Relaxed structures: YGaO3

One point defect at a time was put into YGaO3: O vacancy (next to 2 Ga and 2 Y); Ga-on-Y antisite; Ga vacancy. The perfect cell has 40 atoms. Its lattice was held, and the atoms relaxed.

A neutral O vacancy (next to 2 Ga and 2 Y) in YGaO3 (R32), 40-atom cell, relaxed in PBEsol:
39
Lattice="5.3949 3.1147 -4.751 5.3949 -3.1147 4.751 0 -6.2295 -4.751" pbc="T T T"
Y 5.414 -3.175 -7.96
Ga 2.696 -4.725 -5.677
Ga 8.076 -4.674 -5.673
Ga 5.38 0.043 -5.652
O 4.411 -4.914 -4.86
O 9.904 -4.719 -4.765
O 7.345 -3.085 -4.796
O 4.421 -1.462 -4.754
O 1.809 -3.141 -4.742
Ga 5.582 -2.578 -3.524
Y 5.413 -6.084 -3.259
Y 2.628 -1.599 -3.216
Y 8.179 -1.579 -3.213
O 3.447 -6.521 -2.46
O 3.404 0.248 -2.468
O 6.62 -7.722 -2.401
O 8.838 -6.538 -2.412
O 0.735 -4.41 -2.396
O 9.316 -3.163 -2.39
O 6.612 1.493 -2.371
O 6.136 -4.3 -2.267
O 3.96 -3.003 -2.275
Y 2.698 -4.688 -1.593
Y 8.124 -4.723 -1.557
Y 5.334 -0.066 -1.591
Ga 5.363 -3.231 -0.735
O 7.165 -0.03 -0.069
O 4.463 -4.742 0.013
O 1.821 -3.136 -0.028
O 7.174 -3.112 -0.023
O 4.581 -1.607 0.006
O 9.876 -1.52 -0.04
O 1.758 -0.061 -0.045
Ga 5.392 -6.318 0.895
Ga 2.724 -1.569 0.87
Ga 8.078 -1.556 0.878
O 3.427 -2.835 2.342
O 6.058 -4.947 2.354
Y 5.399 -3.046 3.167

A neutral Ga-on-Y antisite in YGaO3 (R32), 40-atom cell, relaxed in PBEsol:
{"group": "R3", "cell": {"a": 10.79, "c": 14.253}, "sites": [["Ga", "3a", 0, 0, 0.3939], ["Ga", "3a", 0, 0, 0.6003], ["Ga", "3a", 0, 0, 0.9053], ["Ga", "9b", 0.0069, 0.4991, 0.6023], ["Ga", "9b", 0.1655, 0.8247, 0.7234], ["O", "9b", 0.0014, 0.833, 0.6649], ["O", "9b", 0.0029, 0.8442, 0.0026], ["O", "9b", 0.0095, 0.142, 0.4983], ["O", "9b", 0.0099, 0.3429, 0.3326], ["O", "9b", 0.0248, 0.172, 0.8505], ["O", "9b", 0.0338, 0.6996, 0.827], ["O", "9b", 0.1526, 0.4571, 0.8295], ["O", "9b", 0.1663, 0.6699, 0.9952], ["Y", "3a", 0, 0, 0.1164], ["Y", "9b", 0.1646, 0.8257, 0.223], ["Y", "9b", 0.1692, 0.3502, 0.4454]]}

A neutral Ga vacancy in YGaO3 (R32), 40-atom cell, spin-polarized, relaxed in PBEsol:
{"group": "R3", "cell": {"a": 10.79, "c": 14.253}, "sites": [["Ga", "3a", 0, 0, 0.3986], ["Ga", "9b", 0.1556, 0.3385, 0.9358], ["Ga", "9b", 0.1738, 0.8194, 0.7293], ["O", "9b", 0.002, 0.3154, 0.6612], ["O", "9b", 0.0121, 0.8081, 0.6641], ["O", "9b", 0.0243, 0.8403, 0.0136], ["O", "9b", 0.0393, 0.6917, 0.8314], ["O", "9b", 0.048, 0.1823, 0.8427], ["O", "9b", 0.0667, 0.1634, 0.4847], ["O", "9b", 0.134, 0.4561, 0.8293], ["O", "9b", 0.1566, 0.1381, 0.3144], ["Y", "3a", 0, 0, 0.1902], ["Y", "3a", 0, 0, 0.9335], ["Y", "9b", 0.1887, 0.8088, 0.4403], ["Y", "9b", 0.1971, 0.7955, 0.2112]]}
